Relaxed structures: Si4Ge3C

In strained Si4Ge3C, one Si atom in 16 (site 2 of 2) was replaced by Co, Ga or Sb. All runs used one cell of 32 atoms, in which the atoms and the lattice normal to the strained plane relaxed.

Si4Ge3C (R3m), under +3% of biaxial strain in the (111) plane, relaxed in PBEsol (GPAW):
{"group": "R3m", "cell": {"a": 7.624, "c": 8.983}, "sites": [["C", "3a", 0, 0, 0.9992], ["Ge", "9b", 0.0014, 0.5007, 0.0026], ["Si", "3a", 0, 0, 0.775], ["Si", "9b", 0.0389, 0.5194, 0.7394]]}

Co substituting for Si (site 2 of 2) in Si4Ge3C (R3m), under +3% of biaxial strain in the (111) plane, 1 in 16, relaxed in PBEsol (GPAW):
{"group": "R3m", "cell": {"a": 15.249, "c": 8.962}, "sites": [["C", "3a", 0, 0, 0.9803], ["C", "9b", 0.0002, 0.5001, 0.0015], ["Co", "3a", 0, 0, 0.1953], ["Ge", "9b", 0.0835, 0.1671, 0.6638], ["Ge", "9b", 0.1483, 0.0742, 0.3315], ["Ge", "18c", 0.0024, 0.2515, 0.9996], ["Si", "9b", 0.0729, 0.1459, 0.9294], ["Si", "9b", 0.1669, 0.3338, 0.5589], ["Si", "9b", 0.1867, 0.0934, 0.5951], ["Si", "18c", 0.0205, 0.2562, 0.2645]]}

Ga substituting for Si (site 2 of 2) in Si4Ge3C (R3m), under +3% of biaxial strain in the (111) plane, 1 in 16, relaxed in PBEsol (GPAW):
{"group": "R3m", "cell": {"a": 15.249, "c": 9.028}, "sites": [["C", "3a", 0, 0, 0.9837], ["C", "9b", 0.0003, 0.5002, 0.0025], ["Ga", "3a", 0, 0, 0.2217], ["Ge", "9b", 0.0835, 0.167, 0.6618], ["Ge", "9b", 0.1687, 0.0843, 0.3351], ["Ge", "18c", 0.0002, 0.249, 0.9988], ["Si", "9b", 0.0731, 0.1462, 0.9233], ["Si", "9b", 0.1667, 0.3335, 0.5581], ["Si", "9b", 0.1877, 0.0938, 0.5948], ["Si", "18c", 0.0189, 0.2598, 0.2625]]}

Sb substituting for Si (site 2 of 2) in Si4Ge3C (R3m), under +3% of biaxial strain in the (111) plane, 1 in 16, relaxed in PBEsol (GPAW):
{"group": "R3m", "cell": {"a": 15.249, "c": 9.074}, "sites": [["C", "3a", 0, 0, 0.9819], ["C", "9b", 0.0003, 0.5002, 0.004], ["Ge", "9b", 0.0831, 0.1663, 0.6607], ["Ge", "9b", 0.1854, 0.0927, 0.3384], ["Ge", "18c", 0.0004, 0.2494, 0.9972], ["Sb", "3a", 0, 0, 0.236], ["Si", "9b", 0.0001, 0.5001, 0.2253], ["Si", "9b", 0.0741, 0.1481, 0.9208], ["Si", "9b", 0.188, 0.094, 0.5989], ["Si", "18c", 0.0212, 0.2633, 0.2591]]}
